Relaxed structures: CaLaAl2Si2

In CaLaAl2Si2, a fraction x of the Al atoms was replaced by Ga. Every composition used one cell of 12 atoms with 4 of these sites, and the atoms and the lattice relaxed.

CaLaAl2Si2 (C2/m), relaxed in vdW-DF3-opt2 (Quantum ESPRESSO):
{"group": "C2/m", "cell": {"a": 7.297, "b": 4.212, "c": 8.726, "beta": 90.02}, "sites": [["Al", "4i", 0.1667, 0.5, 0.7501], ["Ca", "2a", 0, 0, 0], ["La", "2c", 0, 0, 0.5], ["Si", "4i", 0.1666, 0.5, 0.2361]]}

Ca2La2Al3GaSi4 (Cm), relaxed in PBEsol (our DFT code):
{"group": "Cm", "cell": {"a": 18.749, "b": 4.176, "c": 7.239, "beta": 112.68}, "sites": [["Al", "2a", 0.1231, 0.5, 0.2897], ["Al", "2a", 0.1236, 0, 0.7904], ["Al", "2a", 0.3765, 0, 0.7099], ["Ca", "2a", 0.4994, 0, 0.4964], ["Ca", "2a", 0.4999, 0.5, 0.0031], ["Ga", "2a", 0.373, 0.5, 0.206], ["La", "2a", 0.2503, 0, 0.249], ["La", "2a", 0.2505, 0.5, 0.7517], ["Si", "2a", 0.1202, 0.5, 0.9538], ["Si", "2a", 0.1229, 0, 0.4563], ["Si", "2a", 0.3795, 0.5, 0.5445], ["Si", "2a", 0.3812, 0, 0.0491]]}

Ca2La2Al3GaSi4 (Cm), relaxed in HSE06 (our DFT code):
{"group": "Cm", "cell": {"a": 19.232, "b": 4.179, "c": 7.242, "beta": 112.09}, "sites": [["Al", "2a", 0.1251, 0.5, 0.2915], ["Al", "2a", 0.1262, 0, 0.7931], ["Al", "2a", 0.3743, 0, 0.7077], ["Ca", "2a", 0, 0, 0.0023], ["Ca", "2a", 0.4996, 0, 0.4976], ["Ga", "2a", 0.3697, 0.5, 0.2027], ["La", "2a", 0.2501, 0, 0.2494], ["La", "2a", 0.2504, 0.5, 0.7511], ["Si", "2a", 0.1185, 0.5, 0.952], ["Si", "2a", 0.1208, 0, 0.4541], ["Si", "2a", 0.3814, 0.5, 0.5471], ["Si", "2a", 0.3838, 0, 0.0513]]}

CaLaAlGaSi2 (C2/m), relaxed in PBEsol (our DFT code):
{"group": "C2/m", "cell": {"a": 18.76, "b": 4.156, "c": 7.21, "beta": 112.56}, "sites": [["Al", "4i", 0.1225, 0.5, 0.2888], ["Ca", "2a", 0, 0, 0], ["Ca", "2d", 0, 0.5, 0.5], ["Ga", "4i", 0.1281, 0, 0.7953], ["La", "4i", 0.2498, 0, 0.2479], ["Si", "4i", 0.1171, 0.5, 0.949], ["Si", "4i", 0.1225, 0, 0.4575]]}

CaLaAlGaSi2 (C2/m), relaxed in vdW-DF3-opt2 (Quantum ESPRESSO):
{"group": "C2/m", "cell": {"a": 18.969, "b": 4.174, "c": 7.236, "beta": 112.34}, "sites": [["Al", "4i", 0.1248, 0.5, 0.2904], ["Ca", "2a", 0, 0, 0], ["Ca", "2d", 0, 0.5, 0.5], ["Ga", "4i", 0.1339, 0, 0.8023], ["La", "4i", 0.2497, 0, 0.2495], ["Si", "4i", 0.1114, 0.5, 0.9427], ["Si", "4i", 0.1181, 0, 0.4536]]}

CaLaAlGaSi2 (C2/m), relaxed in HSE06 (our DFT code):
{"group": "C2/m", "cell": {"a": 19.234, "b": 4.164, "c": 7.221, "beta": 112.01}, "sites": [["Al", "4i", 0.1249, 0.5, 0.2909], ["Ca", "2a", 0, 0, 0], ["Ca", "2d", 0, 0.5, 0.5], ["Ga", "4i", 0.1312, 0, 0.7988], ["La", "4i", 0.2496, 0, 0.2489], ["Si", "4i", 0.1149, 0.5, 0.9473], ["Si", "4i", 0.1202, 0, 0.4544]]}

Ca2La2AlGa3Si4 (Cm), relaxed in PBEsol (our DFT code):
{"group": "Cm", "cell": {"a": 18.771, "b": 4.138, "c": 7.173, "beta": 112.44}, "sites": [["Al", "2a", 0.1203, 0, 0.7869], ["Ca", "2a", 0.4996, 0, 0.4953], ["Ca", "2a", 0.5, 0.5, 0.0038], ["Ga", "2a", 0.1241, 0.5, 0.2911], ["Ga", "2a", 0.371, 0, 0.7038], ["Ga", "2a", 0.3731, 0.5, 0.2069], ["La", "2a", 0.2501, 0.5, 0.7493], ["La", "2a", 0.2504, 0, 0.251], ["Si", "2a", 0.1218, 0, 0.4539], ["Si", "2a", 0.1236, 0.5, 0.9587], ["Si", "2a", 0.3807, 0, 0.0472], ["Si", "2a", 0.3853, 0.5, 0.552]]}

Ca2La2AlGa3Si4 (Cm), relaxed in HSE06 (our DFT code):
{"group": "Cm", "cell": {"a": 19.27, "b": 4.149, "c": 7.191, "beta": 111.88}, "sites": [["Al", "2a", 0.1245, 0, 0.791], ["Ca", "2a", 0.0002, 0, 0.0031], ["Ca", "2a", 0.4998, 0, 0.4966], ["Ga", "2a", 0.1305, 0.5, 0.2976], ["Ga", "2a", 0.3673, 0, 0.6997], ["Ga", "2a", 0.3684, 0.5, 0.2027], ["La", "2a", 0.2499, 0.5, 0.7497], ["La", "2a", 0.2502, 0, 0.2503], ["Si", "2a", 0.1169, 0, 0.4493], ["Si", "2a", 0.1198, 0.5, 0.954], ["Si", "2a", 0.3847, 0, 0.0513], ["Si", "2a", 0.3878, 0.5, 0.5547]]}

CaLaGa2Si2 (P-3m1), relaxed in r2SCAN (our DFT code):
{"group": "P-3m1", "cell": {"a": 4.113, "c": 9.053}, "sites": [["Ca", "1a", 0, 0, 0], ["Ga", "2d", "1/3", "2/3", 0.7757], ["La", "1b", 0, 0, 0.5], ["Si", "2d", "1/3", "2/3", 0.2647]]}

CaLaGa2Si2 (started in P-3m1), relaxed in PBEsol (our DFT code):
{"group": "C2/m", "cell": {"a": 7.109, "b": 4.103, "c": 8.786, "beta": 90.0}, "sites": [["Ca", "2a", 0, 0, 0], ["Ga", "4i", 0.1667, 0.5, 0.2255], ["La", "2c", 0, 0, 0.5], ["Si", "4i", 0.1666, 0.5, 0.7363]]}

CaLaGa2Si2 (started in P-3m1), relaxed in HSE06 (our DFT code):
{"group": "C2/m", "cell": {"a": 7.141, "b": 4.119, "c": 9.038, "beta": 90.03}, "sites": [["Ca", "2a", 0, 0, 0], ["Ga", "4i", 0.1668, 0.5, 0.2247], ["La", "2c", 0, 0, 0.5], ["Si", "4i", 0.1666, 0.5, 0.7322]]}
